Relaxed structures: Ba2N2H

Biaxial strain was applied to Ba2N2H in the (001) plane. Positive strain is tensile. Indices refer to the conventional cell of the ordered crystal (C2/c). The atoms and the rest of the lattice relaxed, so that the only stress is the imposed one.

Ba2N2H (C2/c), relaxed in PBEsol (our DFT code):
{"group": "C2/c", "cell": {"a": 13.902, "b": 4.191, "c": 6.995, "beta": 103.14}, "sites": [["Ba", "8f", 0.1307, 0.2006, 0.1434], ["H", "4e", 0, 0.2859, 0.75], ["N", "8f", 0.2224, 0.3566, 0.5245]]}

Ba2N2H (C2/c), relaxed in BEEF-vdW (VASP):
{"group": "C2/c", "cell": {"a": 14.341, "b": 4.309, "c": 7.18, "beta": 103.5}, "sites": [["Ba", "8f", 0.1331, 0.2069, 0.6433], ["H", "4e", 0, 0.2582, 0.25], ["N", "8f", 0.2228, 0.3541, 0.0245]]}

Ba2N2H (C2/c), relaxed in r2SCAN+SOC (our DFT code):
{"group": "C2/c", "cell": {"a": 14.183, "b": 4.245, "c": 7.097, "beta": 103.29}, "sites": [["Ba", "8f", 0.1323, 0.2039, 0.1455], ["H", "4e", 0, 0.275, 0.75], ["N", "8f", 0.2228, 0.3549, 0.5247]]}

Ba2N2H (C2/c), relaxed in HSE06 (our DFT code):
{"group": "C2/c", "cell": {"a": 14.243, "b": 4.227, "c": 7.113, "beta": 103.7}, "sites": [["Ba", "8f", 0.1333, 0.2098, 0.1488], ["H", "4e", 0, 0.2691, 0.75], ["N", "8f", 0.2231, 0.3536, 0.5253]]}

Ba2N2H (C2/c), relaxed in vdW-DF2 (SIESTA):
{"group": "C2/c", "cell": {"a": 14.471, "b": 4.35, "c": 7.325, "beta": 104.12}, "sites": [["Ba", "8f", 0.1319, 0.2052, 0.6452], ["H", "4e", 0, 0.2552, 0.25], ["N", "8f", 0.2207, 0.3543, 0.0252]]}

Ba2N2H (C2/c), -2% biaxial strain in the (001) plane, relaxed in r2SCAN (our DFT code):
{"group": "C2/c", "cell": {"a": 13.894, "b": 4.165, "c": 7.194, "beta": 103.32}, "sites": [["Ba", "8f", 0.1304, 0.2027, 0.1494], ["H", "4e", 0, 0.2852, 0.75], ["N", "8f", 0.222, 0.3551, 0.5252]]}

Ba2N2H (C2/c), -2% biaxial strain in the (001) plane, relaxed in PBEsol (our DFT code):
{"group": "C2/c", "cell": {"a": 13.626, "b": 4.105, "c": 7.1, "beta": 103.38}, "sites": [["Ba", "8f", 0.1287, 0.1994, 0.1474], ["H", "4e", 0, 0.2952, 0.75], ["N", "8f", 0.2216, 0.3566, 0.525]]}

Ba2N2H (C2/c), -2% biaxial strain in the (001) plane, relaxed in r2SCAN+SOC (our DFT code):
{"group": "C2/c", "cell": {"a": 13.897, "b": 4.162, "c": 7.201, "beta": 103.35}, "sites": [["Ba", "8f", 0.1303, 0.203, 0.6498], ["H", "4e", 0, 0.2853, 0.25], ["N", "8f", 0.2219, 0.3546, 0.0254]]}

Ba2N2H (C2/c), -2% biaxial strain in the (001) plane, relaxed in HSE06 (our DFT code):
{"group": "C2/c", "cell": {"a": 13.961, "b": 4.147, "c": 7.192, "beta": 103.46}, "sites": [["Ba", "8f", 0.1317, 0.207, 0.6523], ["H", "4e", 0, 0.2802, 0.25], ["N", "8f", 0.2225, 0.3545, 0.0257]]}

Ba2N2H (C2/c), -1% biaxial strain in the (001) plane, relaxed in r2SCAN (our DFT code):
{"group": "C2/c", "cell": {"a": 14.036, "b": 4.208, "c": 7.149, "beta": 103.32}, "sites": [["Ba", "8f", 0.1314, 0.2036, 0.1475], ["H", "4e", 0, 0.2802, 0.75], ["N", "8f", 0.2224, 0.3548, 0.525]]}

Ba2N2H (C2/c), -1% biaxial strain in the (001) plane, relaxed in PBEsol (our DFT code):
{"group": "C2/c", "cell": {"a": 13.765, "b": 4.147, "c": 7.052, "beta": 103.28}, "sites": [["Ba", "8f", 0.1297, 0.2003, 0.6457], ["H", "4e", 0, 0.2911, 0.25], ["N", "8f", 0.2219, 0.3563, 0.0249]]}

Ba2N2H (C2/c), -1% biaxial strain in the (001) plane, relaxed in r2SCAN+SOC (our DFT code):
{"group": "C2/c", "cell": {"a": 14.04, "b": 4.204, "c": 7.153, "beta": 103.34}, "sites": [["Ba", "8f", 0.1313, 0.2039, 0.6479], ["H", "4e", 0, 0.2805, 0.25], ["N", "8f", 0.2223, 0.3544, 0.0252]]}

Ba2N2H (C2/c), -1% biaxial strain in the (001) plane, relaxed in HSE06 (our DFT code):
{"group": "C2/c", "cell": {"a": 14.104, "b": 4.189, "c": 7.153, "beta": 103.56}, "sites": [["Ba", "8f", 0.1325, 0.2084, 0.1506], ["H", "4e", 0, 0.2747, 0.75], ["N", "8f", 0.2228, 0.3541, 0.5255]]}

Ba2N2H (C2/c), +1% biaxial strain in the (001) plane, relaxed in r2SCAN (our DFT code):
{"group": "C2/c", "cell": {"a": 14.32, "b": 4.293, "c": 7.041, "beta": 103.27}, "sites": [["Ba", "8f", 0.1334, 0.2038, 0.6426], ["H", "4e", 0, 0.2671, 0.25], ["N", "8f", 0.2233, 0.3557, 0.0239]]}

Ba2N2H (C2/c), +1% biaxial strain in the (001) plane, relaxed in PBEsol (our DFT code):
{"group": "C2/c", "cell": {"a": 14.044, "b": 4.23, "c": 6.935, "beta": 103.01}, "sites": [["Ba", "8f", 0.1318, 0.2002, 0.1408], ["H", "4e", 0, 0.2798, 0.75], ["N", "8f", 0.223, 0.3576, 0.5237]]}

Ba2N2H (C2/c), +1% biaxial strain in the (001) plane, relaxed in r2SCAN+SOC (our DFT code):
{"group": "C2/c", "cell": {"a": 14.324, "b": 4.289, "c": 7.031, "beta": 103.19}, "sites": [["Ba", "8f", 0.1333, 0.203, 0.6423], ["H", "4e", 0, 0.2674, 0.25], ["N", "8f", 0.2234, 0.3563, 0.0237]]}

Ba2N2H (C2/c), +1% biaxial strain in the (001) plane, relaxed in HSE06 (our DFT code):
{"group": "C2/c", "cell": {"a": 14.389, "b": 4.274, "c": 7.067, "beta": 103.87}, "sites": [["Ba", "8f", 0.1342, 0.2112, 0.1466], ["H", "4e", 0, 0.2616, 0.75], ["N", "8f", 0.2234, 0.3532, 0.525]]}

Ba2N2H (C2/c), +2% biaxial strain in the (001) plane, relaxed in r2SCAN (our DFT code):
{"group": "C2/c", "cell": {"a": 14.461, "b": 4.336, "c": 6.987, "beta": 103.28}, "sites": [["Ba", "8f", 0.1344, 0.2031, 0.6394], ["H", "4e", 0, 0.2574, 0.25], ["N", "8f", 0.2239, 0.3566, 0.0229]]}

Ba2N2H (C2/c), +2% biaxial strain in the (001) plane, relaxed in PBEsol (our DFT code):
{"group": "C2/c", "cell": {"a": 14.182, "b": 4.272, "c": 6.875, "beta": 102.87}, "sites": [["Ba", "8f", 0.1329, 0.1996, 0.6378], ["H", "4e", 0, 0.2713, 0.25], ["N", "8f", 0.2236, 0.3588, 0.0227]]}

Ba2N2H (C2/c), +2% biaxial strain in the (001) plane, relaxed in BEEF-vdW (VASP):
{"group": "C2/c", "cell": {"a": 14.627, "b": 4.395, "c": 7.086, "beta": 103.81}, "sites": [["Ba", "8f", 0.1354, 0.2046, 0.136], ["H", "4e", 0, 0.2325, 0.75], ["N", "8f", 0.224, 0.3565, 0.5222]]}

Ba2N2H (C2/c), +2% biaxial strain in the (001) plane, relaxed in r2SCAN+SOC (our DFT code):
{"group": "C2/c", "cell": {"a": 14.464, "b": 4.332, "c": 6.974, "beta": 103.17}, "sites": [["Ba", "8f", 0.1344, 0.2019, 0.6389], ["H", "4e", 0, 0.2572, 0.25], ["N", "8f", 0.224, 0.3575, 0.0226]]}

Ba2N2H (C2/c), +2% biaxial strain in the (001) plane, relaxed in HSE06 (our DFT code):
{"group": "C2/c", "cell": {"a": 14.529, "b": 4.316, "c": 7.025, "beta": 104.05}, "sites": [["Ba", "8f", 0.1351, 0.212, 0.1444], ["H", "4e", 0, 0.2532, 0.75], ["N", "8f", 0.2238, 0.3529, 0.5246]]}

Ba2N2H (C2/c), +2% biaxial strain in the (001) plane, relaxed in vdW-DF2 (SIESTA):
{"group": "C2/c", "cell": {"a": 14.757, "b": 4.436, "c": 7.223, "beta": 104.59}, "sites": [["Ba", "8f", 0.1341, 0.2028, 0.1373], ["H", "4e", 0, 0.2279, 0.75], ["N", "8f", 0.2219, 0.3569, 0.523]]}

Ba2N2H (C2/c), +2% biaxial strain in the (001) plane, other dimensions held, relaxed in r2SCAN (our DFT code):
{"group": "C2/c", "cell": {"a": 14.463, "b": 4.336, "c": 7.105, "beta": 103.56}, "sites": [["Ba", "8f", 0.1348, 0.2052, 0.6414], ["H", "4e", 0, 0.2543, 0.25], ["N", "8f", 0.2237, 0.3554, 0.0233]]}

Ba2N2H (C2/c), +2% biaxial strain in the (001) plane, other dimensions held, relaxed in PBEsol (our DFT code):
{"group": "C2/c", "cell": {"a": 14.183, "b": 4.272, "c": 7.007, "beta": 103.44}, "sites": [["Ba", "8f", 0.1333, 0.2021, 0.1393], ["H", "4e", 0, 0.2674, 0.75], ["N", "8f", 0.2234, 0.3572, 0.523]]}

Ba2N2H (C2/c), +2% biaxial strain in the (001) plane, other dimensions held, relaxed in r2SCAN+SOC (our DFT code):
{"group": "C2/c", "cell": {"a": 14.466, "b": 4.332, "c": 7.102, "beta": 103.54}, "sites": [["Ba", "8f", 0.1348, 0.2044, 0.1409], ["H", "4e", 0, 0.2539, 0.75], ["N", "8f", 0.2238, 0.356, 0.523]]}

Ba2N2H (C2/c), +2% biaxial strain in the (001) plane, other dimensions held, relaxed in HSE06 (our DFT code):
{"group": "C2/c", "cell": {"a": 14.532, "b": 4.316, "c": 7.114, "beta": 103.95}, "sites": [["Ba", "8f", 0.1355, 0.2134, 0.6465], ["H", "4e", 0, 0.2515, 0.25], ["N", "8f", 0.2238, 0.3524, 0.0248]]}
